Relaxed structures: Ba2MgZnAs4

In Ba2MgZnAs4, every Zn atom was replaced by Cd or Hg. Each began in the structure of Ba2MgZnAs4, and the atoms and the lattice relaxed within its symmetry.

Ba2MgZnAs4 (I-4m2), unstable to distortion according to a learned potential, relaxed in PBEsol (Quantum ESPRESSO):
{"group": "I-4m2", "cell": {"a": 4.125, "c": 23.46}, "sites": [["As", "4e", 0, 0, 0.3176], ["As", "4f", 0, 0.5, 0.5003], ["Ba", "4e", 0, 0, 0.1111], ["Mg", "2c", 0, 0.5, 0.25], ["Zn", "2d", 0, 0.5, 0.75]]}

Ba2MgZnAs4 (I-4m2), unstable to distortion according to a learned potential, relaxed in mBEEF (VASP):
{"group": "I-4m2", "cell": {"a": 4.164, "c": 23.943}, "sites": [["As", "4e", 0, 0, 0.3152], ["As", "4f", 0, 0.5, 0.5002], ["Ba", "4e", 0, 0, 0.1099], ["Mg", "2c", 0, 0.5, 0.25], ["Zn", "2d", 0, 0.5, 0.75]]}

Ba2MgCdAs4 (I-4m2), unstable to distortion according to a learned potential, relaxed in PBEsol (Quantum ESPRESSO):
{"group": "I-4m2", "cell": {"a": 4.207, "c": 23.587}, "sites": [["As", "4e", 0, 0, 0.322], ["As", "4f", 0, 0.5, 0.5002], ["Ba", "4e", 0, 0, 0.1097], ["Cd", "2d", 0, 0.5, 0.75], ["Mg", "2c", 0, 0.5, 0.25]]}

Ba2MgCdAs4 (I-4m2), unstable to distortion according to a learned potential, relaxed in mBEEF (VASP):
{"group": "I-4m2", "cell": {"a": 4.247, "c": 24.087}, "sites": [["As", "4e", 0, 0, 0.3191], ["As", "4f", 0, 0.5, 0.5001], ["Ba", "4e", 0, 0, 0.1086], ["Cd", "2d", 0, 0.5, 0.75], ["Mg", "2c", 0, 0.5, 0.25]]}

Ba2MgHgAs4 (I-4m2), unstable to distortion according to a learned potential, relaxed in PBEsol (Quantum ESPRESSO):
{"group": "I-4m2", "cell": {"a": 4.205, "c": 23.543}, "sites": [["As", "4e", 0, 0, 0.3235], ["As", "4f", 0, 0.5, 0.5003], ["Ba", "4e", 0, 0, 0.1099], ["Hg", "2d", 0, 0.5, 0.75], ["Mg", "2c", 0, 0.5, 0.25]]}

Ba2MgHgAs4 (I-4m2), unstable to distortion according to a learned potential, relaxed in mBEEF (VASP):
{"group": "I-4m2", "cell": {"a": 4.234, "c": 24.034}, "sites": [["As", "4e", 0, 0, 0.3202], ["As", "4f", 0, 0.5, 0.5002], ["Ba", "4e", 0, 0, 0.1089], ["Hg", "2d", 0, 0.5, 0.75], ["Mg", "2c", 0, 0.5, 0.25]]}

Ba2MgCdAs4 (I-4m2), held on the lattice of Ba2MgZnAs4, relaxed in r2SCAN (VASP):
{"group": "I-4m2", "cell": {"a": 4.168, "c": 23.801}, "sites": [["As", "4e", 0, 0, 0.321], ["As", "4f", 0, 0.5, 0.5002], ["Ba", "4e", 0, 0, 0.1091], ["Cd", "2d", 0, 0.5, 0.75], ["Mg", "2c", 0, 0.5, 0.25]]}

Ba2MgCdAs4 (I-4m2), held on the lattice of Ba2MgZnAs4, relaxed in PBEsol (Quantum ESPRESSO):
{"group": "I-4m2", "cell": {"a": 4.125, "c": 23.461}, "sites": [["As", "4e", 0, 0, 0.3228], ["As", "4f", 0, 0.5, 0.5002], ["Ba", "4e", 0, 0, 0.1097], ["Cd", "2d", 0, 0.5, 0.75], ["Mg", "2c", 0, 0.5, 0.25]]}

Ba2MgCdAs4 (I-4m2), held on the lattice of Ba2MgZnAs4, relaxed in mBEEF (VASP):
{"group": "I-4m2", "cell": {"a": 4.164, "c": 23.944}, "sites": [["As", "4e", 0, 0, 0.3201], ["As", "4f", 0, 0.5, 0.5001], ["Ba", "4e", 0, 0, 0.1086], ["Cd", "2d", 0, 0.5, 0.75], ["Mg", "2c", 0, 0.5, 0.25]]}
